Relaxed structures: YSi2

In YSi2, one Y atom in 18 was replaced by Ag or Cd. All runs used one cell of 54 atoms, in which the atoms and the lattice relaxed.

Ag substituting for Y in YSi2 (I41/amd), 1 in 18, relaxed in r2SCAN:
{"group": "I-4m2", "cell": {"a": 11.966, "c": 14.447}, "sites": [["Ag", "2c", 0, 0.5, 0.25], ["Si", "4e", 0, 0, 0.0834], ["Si", "4f", 0, 0.5, 0.668], ["Si", "8i", 0, 0.1661, 0.8309], ["Si", "8i", 0, 0.1674, 0.6657], ["Si", "8i", 0, 0.3326, 0.9168], ["Si", "8i", 0, 0.3364, 0.0805], ["Si", "16j", 0.1626, 0.3353, 0.3322], ["Si", "16j", 0.167, 0.1687, 0.4174], ["Y", "2b", 0, 0, 0.5], ["Y", "8g", 0.166, 0.166, 0], ["Y", "8h", 0.167, 0.333, 0.75], ["Y", "8i", 0, 0.1657, 0.251], ["Y", "8i", 0, 0.333, 0.5008]]}

Ag substituting for Y in YSi2 (I41/amd), 1 in 18, relaxed in PBEsol:
{"group": "I-4m2", "cell": {"a": 11.79, "c": 14.503}, "sites": [["Ag", "2c", 0, 0.5, 0.25], ["Si", "4e", 0, 0, 0.0826], ["Si", "4f", 0, 0.5, 0.6689], ["Si", "8i", 0, 0.1658, 0.83], ["Si", "8i", 0, 0.1668, 0.6661], ["Si", "8i", 0, 0.3324, 0.9166], ["Si", "8i", 0, 0.3374, 0.0791], ["Si", "16j", 0.1604, 0.3362, 0.3317], ["Si", "16j", 0.1667, 0.1691, 0.4178], ["Y", "2b", 0, 0, 0.5], ["Y", "8g", 0.1663, 0.1663, 0], ["Y", "8h", 0.1678, 0.3322, 0.75], ["Y", "8i", 0, 0.1661, 0.2506], ["Y", "8i", 0, 0.3326, 0.5021]]}

Ag substituting for Y in YSi2 (I41/amd), 1 in 18, relaxed in HISS:
{"group": "I-4m2", "cell": {"a": 11.834, "c": 14.532}, "sites": [["Ag", "2c", 0, 0.5, 0.25], ["Si", "4e", 0, 0, 0.0831], ["Si", "4f", 0, 0.5, 0.6682], ["Si", "8i", 0, 0.1665, 0.8315], ["Si", "8i", 0, 0.1672, 0.6665], ["Si", "8i", 0, 0.3331, 0.9176], ["Si", "8i", 0, 0.3368, 0.0808], ["Si", "16j", 0.1627, 0.3347, 0.332], ["Si", "16j", 0.1669, 0.1682, 0.4176], ["Y", "2b", 0, 0, 0.5], ["Y", "8g", 0.1663, 0.1663, 0], ["Y", "8h", 0.167, 0.333, 0.75], ["Y", "8i", 0, 0.1655, 0.2504], ["Y", "8i", 0, 0.3326, 0.5004]]}

Ag substituting for Y in YSi2 (I41/amd), 1 in 18, relaxed in HSE06:
{"group": "I-4m2", "cell": {"a": 11.745, "c": 14.922}, "sites": [["Ag", "2c", 0, 0.5, 0.25], ["Si", "4e", 0, 0, 0.082], ["Si", "4f", 0, 0.5, 0.6694], ["Si", "8i", 0, 0.1663, 0.8308], ["Si", "8i", 0, 0.1666, 0.6675], ["Si", "8i", 0, 0.3331, 0.9179], ["Si", "8i", 0, 0.3363, 0.079], ["Si", "16j", 0.1621, 0.3355, 0.3316], ["Si", "16j", 0.1667, 0.1683, 0.4184], ["Y", "2b", 0, 0, 0.5], ["Y", "8g", 0.1665, 0.1665, 0], ["Y", "8h", 0.1674, 0.3326, 0.75], ["Y", "8i", 0, 0.1666, 0.2502], ["Y", "8i", 0, 0.3325, 0.5008]]}

Cd substituting for Y in YSi2 (I41/amd), 1 in 18, relaxed in r2SCAN:
{"group": "I-4m2", "cell": {"a": 11.99, "c": 14.441}, "sites": [["Cd", "2c", 0, 0.5, 0.25], ["Si", "4e", 0, 0, 0.0835], ["Si", "4f", 0, 0.5, 0.6679], ["Si", "8i", 0, 0.1661, 0.8309], ["Si", "8i", 0, 0.168, 0.6655], ["Si", "8i", 0, 0.3323, 0.917], ["Si", "8i", 0, 0.3355, 0.081], ["Si", "16j", 0.1641, 0.3342, 0.3325], ["Si", "16j", 0.1675, 0.1682, 0.4175], ["Y", "2b", 0, 0, 0.5], ["Y", "8g", 0.1657, 0.1657, 0], ["Y", "8h", 0.1663, 0.3337, 0.75], ["Y", "8i", 0, 0.1648, 0.2517], ["Y", "8i", 0, 0.3334, 0.5002]]}

Cd substituting for Y in YSi2 (I41/amd), 1 in 18, relaxed in PBEsol:
{"group": "I-4m2", "cell": {"a": 11.829, "c": 14.472}, "sites": [["Cd", "2c", 0, 0.5, 0.25], ["Si", "4e", 0, 0, 0.0828], ["Si", "4f", 0, 0.5, 0.6683], ["Si", "8i", 0, 0.1663, 0.8306], ["Si", "8i", 0, 0.1679, 0.6662], ["Si", "8i", 0, 0.3325, 0.9176], ["Si", "8i", 0, 0.3357, 0.0805], ["Si", "16j", 0.1635, 0.3343, 0.332], ["Si", "16j", 0.1676, 0.1681, 0.418], ["Y", "2b", 0, 0, 0.5], ["Y", "8g", 0.1659, 0.1659, 0], ["Y", "8h", 0.1665, 0.3335, 0.75], ["Y", "8i", 0, 0.1648, 0.2515], ["Y", "8i", 0, 0.3332, 0.5002]]}

Cd substituting for Y in YSi2 (I41/amd), 1 in 18, relaxed in HISS:
{"group": "I-4m2", "cell": {"a": 11.867, "c": 14.499}, "sites": [["Cd", "2c", 0, 0.5, 0.25], ["Si", "4e", 0, 0, 0.0834], ["Si", "4f", 0, 0.5, 0.6682], ["Si", "8i", 0, 0.1664, 0.8309], ["Si", "8i", 0, 0.1681, 0.6657], ["Si", "8i", 0, 0.3328, 0.9178], ["Si", "8i", 0, 0.3358, 0.0814], ["Si", "16j", 0.1638, 0.334, 0.3323], ["Si", "16j", 0.1675, 0.168, 0.4177], ["Y", "2b", 0, 0, 0.5], ["Y", "8g", 0.1659, 0.1659, 0], ["Y", "8h", 0.1665, 0.3335, 0.75], ["Y", "8i", 0, 0.1648, 0.2514], ["Y", "8i", 0, 0.3331, 0.4995]]}

Cd substituting for Y in YSi2 (I41/amd), 1 in 18, relaxed in HSE06:
{"group": "I-4m2", "cell": {"a": 11.878, "c": 14.611}, "sites": [["Cd", "2c", 0, 0.5, 0.25], ["Si", "4e", 0, 0, 0.083], ["Si", "4f", 0, 0.5, 0.6683], ["Si", "8i", 0, 0.1664, 0.8307], ["Si", "8i", 0, 0.1681, 0.666], ["Si", "8i", 0, 0.3328, 0.9182], ["Si", "8i", 0, 0.3358, 0.0811], ["Si", "16j", 0.1639, 0.3339, 0.3321], ["Si", "16j", 0.1675, 0.1679, 0.418], ["Y", "2b", 0, 0, 0.5], ["Y", "8g", 0.166, 0.166, 0], ["Y", "8h", 0.1664, 0.3336, 0.75], ["Y", "8i", 0, 0.1648, 0.2516], ["Y", "8i", 0, 0.3332, 0.4994]]}
